Relaxed structures: CuBiH4

Hydrostatic pressure was applied to CuBiH4. The atoms and the lattice relaxed at each pressure.

CuBiH4 (Cmmm), unstable to distortion according to a learned potential, relaxed in PBE+D3(BJ) (VASP):
{"group": "Cmmm", "cell": {"a": 6.258, "b": 6.903, "c": 3.046}, "sites": [["Bi", "2c", 0, 0.5, 0.5], ["Cu", "2a", 0, 0, 0], ["H", "4h", 0.1562, 0, 0.5], ["H", "4i", 0, 0.2343, 0]]}

CuBiH4 (Cmmm), at 1 GPa, relaxed in PBE+D3(BJ) (VASP):
{"group": "Cmmm", "cell": {"a": 6.189, "b": 6.827, "c": 3.056}, "sites": [["Bi", "2c", 0, 0.5, 0.5], ["Cu", "2a", 0, 0, 0], ["H", "4h", 0.1543, 0, 0.5], ["H", "4i", 0, 0.2366, 0]]}

CuBiH4 (Cmmm), at 2 GPa, relaxed in PBE+D3(BJ) (VASP):
{"group": "Cmmm", "cell": {"a": 6.129, "b": 6.76, "c": 3.063}, "sites": [["Bi", "2c", 0, 0.5, 0.5], ["Cu", "2a", 0, 0, 0], ["H", "4h", 0.1526, 0, 0.5], ["H", "4i", 0, 0.2383, 0]]}

CuBiH4 (Cmmm), at 3 GPa, relaxed in PBE+D3(BJ) (VASP) (doubtful):
{"group": "Cmmm", "cell": {"a": 6.053, "b": 6.54, "c": 3.128}, "sites": [["Bi", "2c", 0, 0.5, 0.5], ["Cu", "2a", 0, 0, 0], ["H", "4h", 0.1494, 0, 0.5], ["H", "4i", 0, 0.247, 0]]}

CuBiH4 (Cmmm), at 4 GPa, relaxed in PBE+D3(BJ) (VASP) (doubtful):
{"group": "Cmmm", "cell": {"a": 6.011, "b": 6.49, "c": 3.13}, "sites": [["Bi", "2c", 0, 0.5, 0.5], ["Cu", "2a", 0, 0, 0], ["H", "4h", 0.1482, 0, 0.5], ["H", "4i", 0, 0.2482, 0]]}
